Relaxed structures: Au4Cu2Zn3

In Au4Cu2Zn3, a fraction x of the Zn atoms was replaced by Li. Every composition used one cell of 9 atoms with 3 of these sites, and the atoms and the lattice relaxed.

Au4Cu2Zn3 (C2/m), relaxed in PBEsol (our DFT code):
{"group": "C2/m", "cell": {"a": 11.864, "b": 3.775, "c": 6.216, "beta": 108.2}, "sites": [["Au", "4i", 0.0444, 0.5, 0.3165], ["Au", "4i", 0.2262, 0, 0.3161], ["Cu", "4i", 0.1669, 0.5, 0.0021], ["Zn", "2a", 0, 0, 0], ["Zn", "4i", 0.1191, 0, 0.6831]]}

Au4Cu2Zn3 (C2/m), relaxed in vdW-DF3-opt1 (Quantum ESPRESSO):
{"group": "C2/m", "cell": {"a": 11.916, "b": 3.772, "c": 6.258, "beta": 108.21}, "sites": [["Au", "4i", 0.0435, 0.5, 0.3153], ["Au", "4i", 0.2264, 0, 0.3162], ["Cu", "4i", 0.1675, 0.5, 0.0023], ["Zn", "2a", 0, 0, 0], ["Zn", "4i", 0.1193, 0, 0.6846]]}

Au4Cu2Zn3 (C2/m), relaxed in r2SCAN+SOC (our DFT code):
{"group": "C2/m", "cell": {"a": 11.931, "b": 3.783, "c": 6.257, "beta": 108.15}, "sites": [["Au", "4i", 0.0433, 0.5, 0.3153], ["Au", "4i", 0.2257, 0, 0.3155], ["Cu", "4i", 0.1673, 0.5, 0.0021], ["Zn", "2a", 0, 0, 0], ["Zn", "4i", 0.1196, 0, 0.6829]]}

Au4Cu2Zn3 (C2/m), relaxed in HSE06 (our DFT code):
{"group": "C2/m", "cell": {"a": 11.998, "b": 3.808, "c": 6.342, "beta": 107.93}, "sites": [["Au", "4i", 0.0434, 0.5, 0.3155], ["Au", "4i", 0.2252, 0, 0.317], ["Cu", "4i", 0.1676, 0.5, 0.0022], ["Zn", "2a", 0, 0, 0], ["Zn", "4i", 0.1194, 0, 0.6778]]}

Au4Cu2LiZn2 (C2/m), relaxed in PBEsol (our DFT code):
{"group": "C2/m", "cell": {"a": 11.849, "b": 3.801, "c": 6.107, "beta": 108.26}, "sites": [["Au", "4i", 0.043, 0.5, 0.31], ["Au", "4i", 0.2231, 0, 0.3161], ["Cu", "4i", 0.1691, 0.5, 0.0022], ["Li", "2a", 0, 0, 0], ["Zn", "4i", 0.1187, 0, 0.684]]}

Au4Cu2LiZn2 (C2/m), relaxed in vdW-DF3-opt1 (Quantum ESPRESSO):
{"group": "C2/m", "cell": {"a": 11.913, "b": 3.811, "c": 6.121, "beta": 108.24}, "sites": [["Au", "4i", 0.0419, 0.5, 0.3079], ["Au", "4i", 0.2224, 0, 0.3158], ["Cu", "4i", 0.1694, 0.5, 0.0021], ["Li", "2a", 0, 0, 0], ["Zn", "4i", 0.1193, 0, 0.6862]]}

Au4Cu2LiZn2 (C2/m), relaxed in r2SCAN+SOC (our DFT code):
{"group": "C2/m", "cell": {"a": 11.891, "b": 3.808, "c": 6.153, "beta": 107.87}, "sites": [["Au", "4i", 0.0413, 0.5, 0.3083], ["Au", "4i", 0.2219, 0, 0.3153], ["Cu", "4i", 0.1694, 0.5, 0.002], ["Li", "2a", 0, 0, 0], ["Zn", "4i", 0.1196, 0, 0.6837]]}

Au4Cu2LiZn2 (C2/m), relaxed in HSE06 (our DFT code):
{"group": "C2/m", "cell": {"a": 12.046, "b": 3.845, "c": 6.187, "beta": 108.22}, "sites": [["Au", "4i", 0.0432, 0.5, 0.3109], ["Au", "4i", 0.2228, 0, 0.3159], ["Cu", "4i", 0.1681, 0.5, 0.0018], ["Li", "2a", 0, 0, 0], ["Zn", "4i", 0.1191, 0, 0.6813]]}

Au4Cu2Li2Zn (C2/m), relaxed in PBEsol (our DFT code) (doubtful: two programs disagree under PBEsol):
{"group": "C2/m", "cell": {"a": 11.674, "b": 3.888, "c": 6.072, "beta": 109.01}, "sites": [["Au", "4i", 0.047, 0.5, 0.3192], ["Au", "4i", 0.2276, 0, 0.3129], ["Cu", "4i", 0.1669, 0.5, 0.005], ["Li", "4i", 0.1162, 0, 0.6656], ["Zn", "2a", 0, 0, 0]]}

Au4Cu2Li2Zn (C2/m), relaxed in r2SCAN+SOC (our DFT code):
{"group": "C2/m", "cell": {"a": 11.79, "b": 3.918, "c": 6.071, "beta": 109.26}, "sites": [["Au", "4i", 0.0475, 0.5, 0.3203], ["Au", "4i", 0.2273, 0, 0.3099], ["Cu", "4i", 0.1655, 0.5, 0.0042], ["Li", "4i", 0.1165, 0, 0.664], ["Zn", "2a", 0, 0, 0]]}

Au4Cu2Li2Zn (C2/m), relaxed in HSE06 (our DFT code):
{"group": "C2/m", "cell": {"a": 11.851, "b": 3.947, "c": 6.151, "beta": 109.18}, "sites": [["Au", "4i", 0.0475, 0.5, 0.3212], ["Au", "4i", 0.2268, 0, 0.313], ["Cu", "4i", 0.1663, 0.5, 0.0042], ["Li", "4i", 0.1172, 0, 0.663], ["Zn", "2a", 0, 0, 0]]}

Au4Cu2Li3 (C2/m), relaxed in vdW-DF3-opt1 (Quantum ESPRESSO):
{"group": "C2/m", "cell": {"a": 11.639, "b": 3.925, "c": 6.033, "beta": 108.44}, "sites": [["Au", "4i", 0.0445, 0.5, 0.3105], ["Au", "4i", 0.2262, 0, 0.3147], ["Cu", "4i", 0.1711, 0.5, 0.0088], ["Li", "2a", 0, 0, 0], ["Li", "4i", 0.1159, 0, 0.6635]]}

Au4Cu2Li3 (C2/m), relaxed in r2SCAN+SOC (our DFT code):
{"group": "C2/m", "cell": {"a": 11.667, "b": 3.963, "c": 5.996, "beta": 108.48}, "sites": [["Au", "4i", 0.0463, 0.5, 0.3131], ["Au", "4i", 0.2255, 0, 0.3126], ["Cu", "4i", 0.1698, 0.5, 0.0086], ["Li", "2a", 0, 0, 0], ["Li", "4i", 0.1158, 0, 0.6627]]}

Au4Cu2Li3 (C2/m), relaxed in HSE06 (our DFT code):
{"group": "C2/m", "cell": {"a": 11.74, "b": 3.974, "c": 6.101, "beta": 108.36}, "sites": [["Au", "4i", 0.0467, 0.5, 0.3151], ["Au", "4i", 0.2256, 0, 0.3149], ["Cu", "4i", 0.1694, 0.5, 0.0081], ["Li", "2a", 0, 0, 0], ["Li", "4i", 0.1167, 0, 0.6631]]}
